Relaxed structures from a DFT study of K on Si's site in SiO2 (P3221)

They can include metastable forms and reference structures, such as a clean host or a free molecule. Learned potentials proposed many of the starting structures, and made any amorphous part.

A periodic cell (1 K, 48 O and 23 Si atoms, charge -1, net moment 2 μB), relaxed in HSE06:
72
Lattice="-4.9196 -8.521 0 -9.8392 0 0 0 0 -10.8317" pbc="T T T"
Si -3.591 -6.056 -10.801
Si -10.827 -1.964 -10.564
O -7.101 -6.045 -10.312
O -11.952 -5.77 -10.261
O -4.861 -1.723 -10.082
O -7.304 -2.712 -9.992
O -9.56 -6.811 -9.77
O -2.33 -2.315 -9.767
O -4.631 -6.462 -9.607
O -9.621 -1.679 -9.532
Si -11.096 -6.732 -9.196
Si -6.142 -6.264 -9.068
O -11.794 -8.089 -9.038
Si -3.735 -2.122 -9.025
Si -8.421 -2.619 -8.828
O -9.154 -4.075 -8.664
O -6.605 -7.592 -8.266
O -4.051 -3.494 -8.238
O -6.147 -5.037 -8.023
O -3.583 -0.919 -7.97
K -13.837 -8.346 -7.793
O -10.939 -5.787 -7.842
Si -9.991 -4.581 -7.378
O -7.963 -2.152 -7.393
Si -7.474 -8.478 -7.227
Si -4.95 -4.327 -7.195
O -10.85 -3.368 -6.736
O -4.071 -5.526 -6.52
O -6.379 -0.784 -6.511
O -1.444 -0.809 -6.428
O -8.322 -7.585 -6.212
O -8.976 -5.052 -6.208
O -5.539 -3.381 -6.062
Si -11.1 -2.218 -5.651
Si -6.114 -1.99 -5.457
O -13.212 -7.963 -5.423
Si -8.473 -6.266 -5.311
Si -13.34 -6.336 -5.25
O -2.609 -2.587 -4.863
O -11.909 -5.765 -4.816
O -7.034 -5.916 -4.681
O -9.934 -1.974 -4.591
O -7.331 -2.368 -4.489
O -4.923 -1.465 -4.445
O -9.496 -6.543 -4.097
O -4.557 -6.365 -4.047
Si -3.698 -2.234 -3.736
Si -10.973 -6.193 -3.564
Si -8.644 -2.079 -3.647
Si -6.06 -6.346 -3.478
O -4.17 -3.635 -3.084
O -6.471 -7.788 -2.91
O -11.527 -7.484 -2.8
O -8.84 -3.357 -2.695
O -8.535 -0.757 -2.727
O -10.973 -4.9 -2.608
O -3.034 -1.358 -2.557
O -6.087 -5.266 -2.299
Si -12.543 -8.29 -1.839
Si -5.061 -4.115 -1.824
Si -2.306 -0.149 -1.792
Si -9.825 -4.173 -1.738
O -5.912 -2.874 -1.316
O -13.495 -7.222 -1.093
O -8.331 -7.801 -1.024
O -8.964 -5.3 -1.036
O -6.771 -0.586 -0.766
O -10.506 -3.208 -0.679
O -1.247 -0.683 -0.694
O -4.13 -4.685 -0.642
Si -8.526 -6.497 -0.091
Si -6.237 -1.917 -0.054

A periodic cell (1 K, 48 O and 23 Si atoms, charge -2, net moment 1 μB), relaxed in HSE06:
72
Lattice="-4.9196 -8.521 0 -9.8392 0 0 0 0 -10.8317" pbc="T T T"
Si -13.372 -6.187 -10.77
O -9.488 -2.632 -10.614
Si -6.215 -1.966 -10.648
O -11.857 -5.903 -10.334
O -6.956 -5.761 -10.181
O -4.714 -1.734 -10.111
O -2.279 -2.729 -9.942
O -9.368 -6.519 -9.645
O -4.496 -6.379 -9.486
O -7.219 -2.424 -9.479
Si -10.923 -6.647 -9.173
Si -8.835 -2.519 -9.12
Si -3.556 -2.209 -9.116
O -11.347 -8.11 -8.974
Si -5.993 -6.163 -8.934
O -9.006 -3.968 -8.366
O -6.446 -7.551 -8.289
O -9.575 -1.424 -8.324
O -4.071 -3.416 -8.191
O -3.181 -0.996 -8.164
O -10.99 -5.626 -7.866
O -6.04 -5.006 -7.79
Si -7.263 -8.49 -7.291
Si -10.016 -4.51 -7.24
K -7.849 -0.233 -7.221
Si -5.138 -3.865 -7.079
O -4.308 -6.83 -6.582
O -8.311 -7.548 -6.52
O -10.92 -3.356 -6.537
O -6.011 -2.649 -6.486
O -1.512 -0.736 -6.141
O -9.107 -5.108 -6.036
O -4.262 -4.51 -5.845
Si -10.871 -2.132 -5.495
Si -8.525 -6.449 -5.387
Si -3.774 -5.946 -5.305
O -6.452 -0.196 -5.249
Si -5.977 -1.67 -5.13
O -12.064 -6.131 -4.982
O -9.377 -1.872 -4.922
O -7.117 -6.096 -4.666
O -4.417 -1.763 -4.702
O -9.536 -7.032 -4.29
O -2.004 -2.523 -4.24
O -6.926 -2.493 -4.053
O -4.578 -6.465 -4.016
Si -11.069 -6.777 -3.85
Si -8.463 -2.253 -3.631
Si -6.092 -6.403 -3.47
Si -3.444 -2.264 -3.55
O -9.032 -3.628 -3.044
O -10.894 -5.477 -2.869
O -4.132 -3.547 -2.856
O -11.672 -7.825 -2.808
O -6.412 -7.829 -2.814
O -8.618 -1.081 -2.519
O -6.126 -5.23 -2.38
O -3.334 -1.123 -2.415
Si -10.021 -4.432 -2.06
Si -5.099 -4.169 -1.715
Si -2.364 -0.071 -1.696
Si -7.69 -0.012 -1.734
O -11.14 -3.427 -1.452
O -9.03 -5.113 -0.984
O -13.522 -7.453 -0.948
O -8.154 -7.539 -0.881
O -6.041 -3.143 -0.939
O -4.094 -4.888 -0.7
O -1.382 -0.87 -0.71
O -6.734 -0.731 -0.683
Si -10.999 -2.394 -0.221
Si -8.38 -6.202 -0.003

A periodic cell (1 K, 48 O and 23 Si atoms, charge -3), relaxed in HSE06:
72
Lattice="-4.9196 -8.521 0 -9.8392 0 0 0 0 -10.8317" pbc="T T T"
Si -13.366 -6.226 -10.778
Si -6.213 -1.914 -10.619
O -9.488 -2.305 -10.522
O -11.842 -5.933 -10.353
O -6.925 -5.874 -10.165
O -4.698 -1.662 -10.116
O -2.248 -2.586 -9.866
O -9.347 -6.672 -9.686
O -4.471 -6.491 -9.496
O -7.207 -2.438 -9.468
Si -10.91 -6.753 -9.242
O -11.384 -8.21 -9.138
Si -3.589 -2.159 -9.075
Si -8.801 -2.526 -9.048
Si -5.949 -6.254 -8.892
O -9.125 -4.074 -8.578
O -6.462 -7.649 -8.302
O -4.09 -3.437 -8.254
O -3.294 -0.973 -8.06
O -9.435 -1.598 -8
O -10.958 -5.793 -7.89
O -6.038 -5.026 -7.845
Si -10.029 -4.592 -7.341
Si -7.26 -8.52 -7.225
K -7.857 -0.018 -7.223
Si -5.108 -3.925 -7.09
O -10.955 -3.485 -6.593
O -4.48 -6.907 -6.482
O -6.034 -2.717 -6.546
O -8.224 -7.547 -6.398
O -9.02 -5.085 -6.173
O -1.547 -0.863 -6.136
O -4.215 -4.443 -5.844
Si -10.871 -2.258 -5.545
Si -8.511 -6.371 -5.369
Si -3.87 -5.997 -5.405
O -6.464 -0.299 -5.3
Si -5.989 -1.757 -5.194
O -12.12 -6.082 -4.974
O -9.389 -2.02 -4.947
O -4.426 -1.836 -4.75
O -7.162 -5.954 -4.585
O -9.611 -6.875 -4.321
O -2.005 -2.638 -4.273
O -6.922 -2.578 -4.086
O -4.566 -6.252 -3.94
Si -11.127 -6.618 -3.826
Si -8.447 -2.29 -3.663
Si -3.44 -2.302 -3.601
Si -6.075 -6.301 -3.453
O -9.008 -3.616 -2.954
O -6.376 -7.775 -2.876
O -11.648 -7.77 -2.841
O -10.926 -5.394 -2.759
O -4.13 -3.506 -2.78
O -8.592 -1.053 -2.619
O -3.295 -1.082 -2.543
O -6.17 -5.197 -2.285
Si -10.016 -4.367 -1.957
Si -7.673 -0.001 -1.803
Si -2.384 -0.001 -1.8
Si -5.096 -4.157 -1.66
O -11.099 -3.329 -1.343
O -8.211 -7.44 -1.055
O -13.506 -7.465 -0.988
O -6.012 -3.135 -0.858
O -9.05 -5.017 -0.835
O -6.734 -0.758 -0.765
O -4.089 -4.905 -0.661
O -1.458 -0.753 -0.725
Si -11 -2.235 -0.166
Si -8.36 -6.214 -0.004

A periodic cell (1 K, 48 O and 23 Si atoms, charge +3, net moment 2 μB), relaxed in DD-RSH-CAM:
72
Lattice="-4.9196 -8.521 0 -9.8392 0 0 0 0 -10.8317" pbc="T T T"
Si -1.16 -1.983 -10.704
O -7.238 -2.879 -10.203
O -7.447 -5.836 -10.092
O -12.325 -5.944 -9.977
O -4.789 -1.97 -10.027
O -4.975 -6.485 -9.863
O -9.609 -1.853 -9.885
O -9.853 -6.775 -9.775
O -2.257 -2.517 -9.687
Si -8.413 -2.68 -9.197
Si -6.344 -6.225 -9.056
Si -11.133 -6.274 -9.033
Si -3.648 -2.265 -8.955
O -8.989 -3.93 -8.436
O -6.777 -7.554 -8.266
K -14.349 -8.485 -8.095
O -11.873 -7.63 -8.09
O -3.996 -3.554 -8.086
O -6.088 -5.084 -7.981
O -7.72 -1.814 -7.97
O -3.52 -1.022 -7.968
O -10.954 -5.337 -7.798
Si -7.591 -8.453 -7.205
Si -4.87 -4.484 -7.167
Si -9.89 -4.311 -7.177
O -11.607 -7.63 -6.844
O -3.97 -5.713 -6.626
O -10.674 -3.062 -6.593
O -8.594 -7.547 -6.381
O -1.537 -0.616 -6.263
O -12.679 -7.979 -6.145
O -9.015 -4.998 -6.056
O -5.422 -3.724 -5.878
Si -10.845 -1.927 -5.488
Si -13.33 -6.542 -5.375
Si -8.581 -6.346 -5.329
O -7.096 -6.23 -4.775
O -9.431 -1.697 -4.786
O -12.062 -5.97 -4.674
Si -5.536 -2.77 -4.654
O -4.565 -1.495 -4.69
O -4.649 -6.996 -4.42
O -2.083 -2.348 -4.37
O -6.992 -2.537 -4.176
O -9.593 -6.641 -4.141
Si -6.04 -6.64 -3.674
Si -3.433 -1.992 -3.654
Si -8.456 -2.175 -3.6
Si -11.016 -6.349 -3.504
O -4.396 -3.408 -3.403
O -9.012 -3.481 -2.892
O -6.502 -7.872 -2.795
O -11.489 -7.639 -2.722
O -5.841 -5.362 -2.74
O -11.036 -5.071 -2.574
O -8.322 -1.002 -2.543
O -3.305 -1.196 -2.315
Si -4.986 -4.251 -2.034
Si -10.019 -4.106 -1.833
Si -12.387 -8.475 -1.714
Si -7.403 -8.5 -1.635
O -5.773 -3.072 -1.377
O -8.44 -7.443 -1.057
O -10.844 -2.97 -1.099
O -3.988 -4.918 -0.999
O -13.385 -7.496 -0.939
O -9.267 -4.961 -0.728
O -6.546 -0.699 -0.641
O -1.589 -0.553 -0.446
Si -3.779 -6.205 -0.058
Si -6.058 -2.123 -0.129
Si -8.754 -6.276 -0.028

A periodic cell (1 K, 48 O and 23 Si atoms, charge +2, net moment 1 μB), relaxed in DD-RSH-CAM:
72
Lattice="-4.9196 -8.521 0 -9.8392 0 0 0 0 -10.8317" pbc="T T T"
Si -8.8 -6.284 -10.809
Si -1.167 -1.954 -10.715
O -7.273 -2.828 -10.167
O -7.473 -5.842 -10.066
O -12.308 -6.014 -9.965
O -4.821 -1.921 -10.017
O -4.988 -6.455 -9.898
O -9.636 -1.822 -9.871
O -9.872 -6.801 -9.737
O -2.297 -2.489 -9.737
Si -8.47 -2.682 -9.17
Si -6.339 -6.218 -9.061
Si -3.667 -2.238 -8.966
Si -11.197 -6.464 -8.924
O -9.082 -3.965 -8.496
O -6.73 -7.563 -8.273
K -14.232 -8.4 -8.096
O -11.776 -7.799 -8.127
O -4.015 -3.534 -8.113
O -6.087 -5.075 -7.984
O -3.49 -1.016 -7.968
O -11.002 -5.406 -7.77
O -7.857 -1.924 -7.843
Si -7.544 -8.458 -7.21
Si -4.857 -4.479 -7.174
Si -9.947 -4.368 -7.21
O -11.511 -7.833 -6.763
O -3.962 -5.698 -6.659
O -10.713 -3.114 -6.595
O -8.514 -7.551 -6.357
O -1.49 -0.64 -6.286
O -12.718 -7.995 -6.113
O -8.999 -5.001 -6.107
O -5.395 -3.706 -5.881
Si -10.841 -1.962 -5.508
Si -13.283 -6.585 -5.447
Si -8.568 -6.326 -5.341
O -7.097 -6.16 -4.755
O -9.44 -1.768 -4.782
O -12.08 -5.921 -4.681
Si -5.527 -2.753 -4.661
O -4.57 -1.47 -4.683
O -4.642 -6.951 -4.458
O -2.096 -2.335 -4.385
O -9.594 -6.61 -4.161
O -6.982 -2.556 -4.173
Si -6.009 -6.601 -3.694
Si -3.434 -1.968 -3.656
Si -8.445 -2.186 -3.602
Si -11.027 -6.317 -3.54
O -4.397 -3.37 -3.374
O -6.507 -7.825 -2.808
O -8.972 -3.478 -2.845
O -11.486 -7.607 -2.74
O -5.811 -5.343 -2.726
O -11.023 -5.048 -2.588
O -8.318 -0.981 -2.583
O -3.292 -1.156 -2.328
Si -4.966 -4.234 -2.008
Si -10.012 -4.106 -1.816
Si -12.397 -8.446 -1.747
Si -7.401 -8.454 -1.644
O -5.78 -3.083 -1.327
O -10.827 -2.945 -1.105
O -13.408 -7.474 -0.982
O -8.448 -7.425 -1.039
O -3.951 -4.892 -0.984
O -9.291 -4.969 -0.703
O -6.566 -0.689 -0.677
O -1.576 -0.524 -0.471
Si -3.75 -6.199 -0.053
Si -6.091 -2.097 -0.111

A periodic cell (1 K, 48 O and 23 Si atoms, charge +1), relaxed in DD-RSH-CAM:
72
Lattice="-4.9196 -8.521 0 -9.8392 0 0 0 0 -10.8317" pbc="T T T"
Si -3.764 -6.446 -10.781
Si -8.671 -6.465 -10.716
Si -10.771 -1.935 -10.589
O -4.707 -2.101 -10.354
O -5.098 -6.805 -9.968
O -9.98 -6.909 -9.858
O -7.224 -2.702 -9.886
O -12.448 -6.062 -9.749
O -7.567 -5.96 -9.674
O -2.178 -2.209 -9.64
O -9.501 -1.532 -9.626
Si -3.686 -2.216 -9.144
Si -6.268 -6.478 -8.935
Si -11.109 -6.223 -8.928
Si -8.224 -2.14 -8.817
O -10.481 -4.838 -8.457
O -3.994 -3.547 -8.325
O -3.826 -0.963 -8.157
O -6.705 -7.804 -8.131
O -7.205 -1.124 -7.951
O -5.714 -5.45 -7.859
O -8.788 -3.091 -7.698
O -11.456 -6.987 -7.474
Si -9.787 -4.213 -7.173
Si -4.901 -4.242 -7.223
Si -2.83 -0.132 -7.249
O -12.77 -6.742 -7.051
K -9.464 -0.127 -6.951
O -5.936 -3.225 -6.598
O -7.194 -1.043 -6.549
O -1.873 -1.089 -6.388
O -8.618 -7.758 -6.277
O -8.944 -5.224 -6.297
O -10.91 -3.549 -6.265
O -4.005 -4.725 -5.995
Si -13.184 -6.1 -5.571
Si -6.336 -2.102 -5.576
Si -8.536 -6.447 -5.373
Si -1.441 -2.274 -5.402
O -7.022 -6.303 -4.901
O -4.526 -6.959 -4.843
O -5.072 -1.636 -4.672
O -11.938 -6 -4.638
O -9.972 -1.794 -4.612
O -7.462 -2.514 -4.538
O -2.643 -2.58 -4.449
O -9.485 -6.545 -4.1
Si -5.826 -6.609 -3.899
Si -8.724 -2.12 -3.649
Si -3.875 -2.002 -3.626
Si -10.924 -6.317 -3.451
O -5.497 -5.305 -3.069
O -6.256 -7.733 -2.849
O -8.406 -0.807 -2.813
O -11.373 -7.62 -2.664
O -9.02 -3.351 -2.695
O -3.348 -0.78 -2.74
O -4.235 -3.151 -2.604
O -10.929 -5.057 -2.477
Si -4.948 -4.378 -1.912
Si -7.218 -8.513 -1.815
Si -7.407 -0.056 -1.821
Si -9.847 -4.221 -1.65
O -6.536 -1.14 -1.052
O -6.108 -3.737 -1.031
O -8.954 -5.267 -0.874
O -4 -5.221 -0.941
O -1.327 -0.858 -0.871
O -13.168 -7.73 -0.775
O -8.076 -7.629 -0.794
O -10.472 -3.275 -0.547
Si -6.133 -2.398 -0.173

A periodic cell (1 K, 48 O and 23 Si atoms, net moment 1 μB), relaxed in DD-RSH-CAM:
72
Lattice="-4.9196 -8.521 0 -9.8392 0 0 0 0 -10.8317" pbc="T T T"
Si -3.681 -6.302 -10.815
Si -6.025 -2.025 -10.799
Si -10.733 -2.07 -10.655
O -5.028 -6.546 -9.995
O -7.53 -5.962 -10.025
O -4.697 -1.701 -9.976
O -9.886 -6.916 -9.866
O -7.153 -2.623 -9.848
O -2.159 -2.465 -9.765
O -12.375 -6.41 -9.677
O -9.526 -1.662 -9.632
Si -6.319 -6.303 -9.101
Si -3.54 -2.218 -9.012
Si -11.065 -6.787 -8.807
Si -8.333 -2.481 -8.784
O -9.068 -3.867 -8.447
O -3.932 -3.62 -8.354
O -6.627 -7.661 -8.308
K -13.984 -8.2 -8.06
O -11.421 -8.211 -8.031
O -6.004 -5.175 -8.047
O -3.365 -1.089 -7.9
O -10.807 -5.635 -7.746
O -7.801 -1.815 -7.448
Si -4.971 -4.215 -7.297
Si -7.39 -8.519 -7.186
Si -9.89 -4.436 -7.205
O -5.983 -0.171 -6.806
O -5.777 -3.048 -6.661
O -10.761 -3.303 -6.501
O -8.217 -7.541 -6.261
O -1.336 -0.748 -6.343
O -4.182 -5.137 -6.248
O -8.879 -5.029 -6.137
Si -6.492 -1.703 -6.129
O -13.28 -7.687 -5.778
Si -1.313 -2.124 -5.49
Si -8.484 -6.307 -5.289
Si -3.657 -6.175 -5.177
O -7.609 -2.041 -4.984
O -2.764 -2.389 -4.906
O -5.218 -1.501 -4.841
O -12.074 -5.782 -4.64
O -7.164 -5.943 -4.484
O -9.641 -6.649 -4.26
O -10.096 -1.927 -4.319
O -4.705 -6.534 -4.062
Si -4.031 -2.084 -3.953
Si -8.597 -2.056 -3.757
Si -10.984 -6.191 -3.547
Si -6.135 -6.415 -3.374
O -4.329 -3.498 -3.168
O -6.59 -7.805 -2.781
O -8.621 -3.386 -2.823
O -8.249 -0.852 -2.76
O -10.796 -4.826 -2.744
O -3.456 -1.142 -2.742
O -11.435 -7.404 -2.626
O -5.945 -5.343 -2.225
Si -9.626 -4.191 -1.865
Si -12.339 -8.427 -1.801
Si -4.873 -4.221 -1.844
Si -2.505 -0.243 -1.821
O -8.981 -5.456 -1.155
O -13.362 -7.54 -0.958
O -5.66 -3.148 -1.007
O -3.782 -4.954 -0.867
O -1.427 -0.984 -0.876
O -8.33 -7.903 -0.827
O -6.536 -0.737 -0.758
O -10.217 -3.283 -0.706
Si -8.711 -6.567 -0.063

A periodic cell (1 K, 48 O and 23 Si atoms, charge -1), relaxed in DD-RSH-CAM:
72
Lattice="-4.9196 -8.521 0 -9.8392 0 0 0 0 -10.8317" pbc="T T T"
Si -3.671 -6.33 -10.82
Si -6.054 -2.04 -10.787
Si -10.764 -2.034 -10.661
O -4.999 -6.567 -9.972
O -7.485 -5.981 -10.021
O -4.734 -1.71 -9.957
O -9.86 -6.897 -9.877
O -7.209 -2.601 -9.853
O -2.197 -2.462 -9.797
O -12.342 -6.416 -9.705
O -9.571 -1.65 -9.617
Si -6.285 -6.306 -9.073
Si -3.561 -2.215 -9.005
Si -11.049 -6.819 -8.82
Si -8.379 -2.469 -8.778
O -9.107 -3.865 -8.454
O -6.608 -7.652 -8.271
O -3.91 -3.609 -8.318
O -11.357 -8.275 -8.106
K -13.943 -8.172 -7.989
O -5.979 -5.156 -8.047
O -3.371 -1.052 -7.938
O -10.793 -5.679 -7.745
O -7.827 -1.826 -7.447
Si -9.898 -4.468 -7.204
Si -4.945 -4.222 -7.245
Si -2.465 -0.006 -7.175
O -5.936 -0.213 -6.865
O -5.776 -3.028 -6.679
O -10.776 -3.353 -6.483
O -1.369 -0.811 -6.351
O -8.213 -7.567 -6.231
O -8.851 -5.052 -6.165
O -4.188 -5.121 -6.195
Si -6.513 -1.694 -6.153
O -13.328 -7.7 -5.839
Si -1.336 -2.165 -5.484
Si -8.467 -6.312 -5.281
Si -13.475 -6.319 -5.227
O -7.605 -2.077 -4.997
O -2.783 -2.425 -4.891
O -5.226 -1.488 -4.833
O -12.086 -5.758 -4.623
O -7.132 -5.948 -4.506
O -10.114 -1.963 -4.32
O -9.624 -6.617 -4.244
O -4.628 -6.38 -3.953
Si -4.046 -2.082 -3.945
Si -8.604 -2.047 -3.785
Si -11.004 -6.181 -3.567
Si -6.087 -6.388 -3.387
O -4.377 -3.452 -3.115
O -6.553 -7.795 -2.813
O -8.617 -3.373 -2.839
O -3.434 -1.121 -2.76
O -8.253 -0.845 -2.791
O -10.786 -4.843 -2.715
O -11.412 -7.405 -2.62
O -6.025 -5.328 -2.197
Si -9.626 -4.161 -1.873
Si -2.496 -0.2 -1.852
Si -12.332 -8.432 -1.829
Si -4.909 -4.245 -1.832
O -8.951 -5.365 -1.095
O -13.356 -7.578 -0.952
O -8.348 -7.842 -0.894
O -3.797 -4.998 -0.888
O -5.673 -3.207 -0.932
O -1.448 -0.916 -0.852
O -10.238 -3.211 -0.753
O -6.535 -0.774 -0.801
Si -8.687 -6.531 -0.066

A periodic cell (1 K, 48 O and 23 Si atoms, charge -2, net moment 1 μB), relaxed in DD-RSH-CAM:
72
Lattice="-4.9196 -8.521 0 -9.8392 0 0 0 0 -10.8317" pbc="T T T"
Si -13.39 -6.211 -10.778
Si -6.219 -1.979 -10.657
O -9.569 -2.704 -10.574
O -11.918 -5.865 -10.299
O -7.006 -5.77 -10.133
O -2.358 -2.684 -9.996
O -4.776 -1.718 -10.037
O -9.427 -6.473 -9.709
O -7.277 -2.408 -9.551
O -4.549 -6.391 -9.544
Si -10.947 -6.585 -9.188
Si -8.857 -2.529 -9.137
Si -3.57 -2.15 -9.111
O -11.368 -8.028 -8.983
Si -5.997 -6.141 -8.935
O -9.563 -1.424 -8.361
O -8.98 -3.938 -8.336
O -6.434 -7.473 -8.208
O -3.121 -0.919 -8.244
O -4.031 -3.31 -8.13
O -10.961 -5.576 -7.897
O -5.944 -4.963 -7.841
Si -7.227 -8.489 -7.292
K -7.798 -0.3 -7.261
Si -9.975 -4.516 -7.239
Si -5.089 -3.848 -7.075
O -4.256 -6.885 -6.567
O -8.261 -7.619 -6.455
O -10.834 -3.386 -6.485
O -5.989 -2.688 -6.456
O -1.497 -0.805 -6.204
O -9.08 -5.189 -6.092
O -4.23 -4.533 -5.879
Si -10.873 -2.15 -5.488
Si -8.548 -6.5 -5.385
Si -3.791 -5.952 -5.312
O -6.526 -0.289 -5.22
Si -6.015 -1.73 -5.108
O -12.114 -6.155 -4.934
O -9.427 -1.862 -4.858
O -7.2 -6.129 -4.6
O -4.482 -1.79 -4.645
O -9.614 -7.054 -4.356
O -2.057 -2.502 -4.286
O -4.652 -6.427 -4.071
O -6.983 -2.547 -4.077
Si -11.087 -6.742 -3.834
Si -8.479 -2.236 -3.615
Si -6.122 -6.363 -3.461
Si -3.453 -2.233 -3.547
O -9.058 -3.56 -2.974
O -10.832 -5.446 -2.913
O -11.661 -7.765 -2.777
O -4.096 -3.489 -2.798
O -6.388 -7.751 -2.741
O -8.546 -1.053 -2.537
O -3.284 -1.063 -2.472
O -6.107 -5.161 -2.428
Si -10.004 -4.435 -2.046
Si -5.07 -4.165 -1.721
Si -2.328 -0.064 -1.691
Si -7.641 -0.009 -1.732
O -11.145 -3.497 -1.415
O -9.002 -5.173 -1.038
O -13.455 -7.495 -0.909
O -5.965 -3.163 -0.892
O -8.091 -7.574 -0.816
O -4.105 -4.971 -0.767
O -1.366 -0.939 -0.78
O -6.691 -0.77 -0.729
Si -11.041 -2.434 -0.231
Si -8.384 -6.219 -0.009

A periodic cell (1 K, 48 O and 23 Si atoms, charge -3), relaxed in DD-RSH-CAM:
72
Lattice="-4.9196 -8.521 0 -9.8392 0 0 0 0 -10.8317" pbc="T T T"
Si -13.381 -6.249 -10.79
O -9.545 -2.476 -10.554
Si -6.214 -1.899 -10.599
O -11.903 -5.929 -10.306
O -6.978 -5.873 -10.161
O -4.744 -1.619 -10.046
O -2.319 -2.56 -9.949
O -9.399 -6.583 -9.736
O -4.529 -6.512 -9.566
O -7.269 -2.349 -9.499
Si -10.92 -6.682 -9.226
O -11.356 -8.126 -9.058
Si -8.845 -2.483 -9.093
Si -3.588 -2.111 -9.081
Si -5.974 -6.247 -8.939
O -9.057 -3.968 -8.464
O -6.468 -7.594 -8.283
O -4.069 -3.367 -8.244
O -9.527 -1.464 -8.195
O -3.212 -0.943 -8.1
O -10.916 -5.694 -7.92
O -5.949 -5.029 -7.909
Si -9.973 -4.565 -7.306
Si -7.2 -8.52 -7.226
K -7.905 -0.019 -7.224
Si -5.054 -3.951 -7.126
O -10.865 -3.481 -6.527
O -5.993 -2.814 -6.516
O -8.136 -7.578 -6.355
O -4.582 -7.047 -6.287
O -8.995 -5.155 -6.185
O -1.547 -0.919 -6.163
O -4.146 -4.547 -5.959
Si -10.893 -2.263 -5.5
Si -8.507 -6.418 -5.362
Si -3.918 -6.044 -5.36
O -6.439 -0.384 -5.375
Si -5.999 -1.827 -5.208
O -12.183 -6.175 -4.948
O -9.446 -1.998 -4.877
O -4.478 -1.923 -4.7
O -7.232 -5.976 -4.5
O -9.656 -6.916 -4.393
O -2.056 -2.633 -4.278
O -6.982 -2.583 -4.131
O -4.622 -6.084 -3.901
Si -11.129 -6.632 -3.849
Si -8.462 -2.265 -3.649
Si -3.456 -2.278 -3.572
Si -6.107 -6.228 -3.405
O -10.875 -5.373 -2.869
O -9.014 -3.551 -2.902
O -11.609 -7.752 -2.828
O -6.337 -7.682 -2.79
O -4.129 -3.412 -2.675
O -8.52 -1.027 -2.628
O -3.236 -1.011 -2.617
O -6.191 -5.111 -2.268
Si -10.011 -4.386 -1.995
Si -12.534 -8.52 -1.804
Si -2.328 -0.004 -1.798
Si -5.09 -4.139 -1.624
O -11.12 -3.418 -1.356
O -13.434 -7.487 -0.979
O -8.148 -7.516 -0.974
O -9.05 -5.118 -0.947
O -5.958 -3.15 -0.755
O -6.696 -0.773 -0.778
O -1.412 -0.849 -0.814
O -4.094 -4.967 -0.71
Si -11.031 -2.311 -0.21
Si -8.376 -6.239 -0.033

A periodic cell (48 O and 24 Si atoms), relaxed in DD-RSH-CAM:
72
Lattice="-4.9196 -8.521 0 -9.8392 0 0 0 0 -10.8317" pbc="T T T"
Si -13.461 -6.283 -10.826
Si -10.978 -2.018 -10.825
O -12.056 -6.014 -10.132
O -7.134 -6.034 -10.142
O -9.564 -1.78 -10.138
O -4.652 -1.772 -10.139
O -9.597 -6.724 -9.72
O -4.671 -6.732 -9.716
O -7.11 -2.463 -9.722
O -2.187 -2.452 -9.708
Si -11.003 -6.457 -9.023
Si -6.08 -6.463 -9.028
Si -8.516 -2.219 -9.026
Si -3.6 -2.203 -9.024
O -11.488 -7.794 -8.313
O -6.555 -7.795 -8.304
O -8.989 -3.566 -8.322
O -4.071 -3.545 -8.314
O -5.955 -5.295 -7.952
O -10.866 -5.308 -7.929
O -8.39 -1.076 -7.926
O -3.487 -1.05 -7.93
Si -12.401 -8.502 -7.217
Si -7.49 -8.485 -7.215
Si -9.935 -4.227 -7.224
Si -5.016 -4.231 -7.232
O -13.34 -7.434 -6.509
O -8.418 -7.387 -6.532
O -10.842 -3.11 -6.545
O -5.926 -3.136 -6.521
O -9.048 -4.917 -6.097
O -4.119 -4.948 -6.131
O -6.556 -0.664 -6.115
O -1.666 -0.651 -6.099
Si -8.565 -6.266 -5.411
Si -3.643 -6.284 -5.417
Si -6.088 -2.009 -5.409
Si -1.171 -1.999 -5.418
O -12.086 -6.022 -4.705
O -7.171 -6.018 -4.691
O -4.701 -1.756 -4.675
O -9.625 -1.735 -4.686
O -9.625 -6.738 -4.323
O -4.707 -6.728 -4.322
O -7.169 -2.473 -4.338
O -2.237 -2.49 -4.339
Si -11.022 -6.475 -3.612
Si -6.101 -6.472 -3.605
Si -8.556 -2.214 -3.606
Si -3.62 -2.227 -3.603
O -11.498 -7.818 -2.908
O -6.564 -7.816 -2.894
O -9.035 -3.559 -2.911
O -4.095 -3.575 -2.907
O -10.877 -5.331 -2.514
O -5.956 -5.33 -2.506
O -8.393 -1.09 -2.491
O -3.457 -1.099 -2.492
Si -12.399 -8.512 -1.796
Si -7.47 -8.518 -1.794
Si -9.948 -4.254 -1.806
Si -5.024 -4.25 -1.803
O -13.324 -7.43 -1.089
O -8.409 -7.445 -1.09
O -10.864 -3.166 -1.09
O -5.938 -3.15 -1.108
O -9.023 -4.956 -0.718
O -4.116 -4.944 -0.696
O -6.545 -0.668 -0.7
O -1.617 -0.674 -0.696
Si -8.544 -6.29 -0.001
Si -6.062 -2.013 0
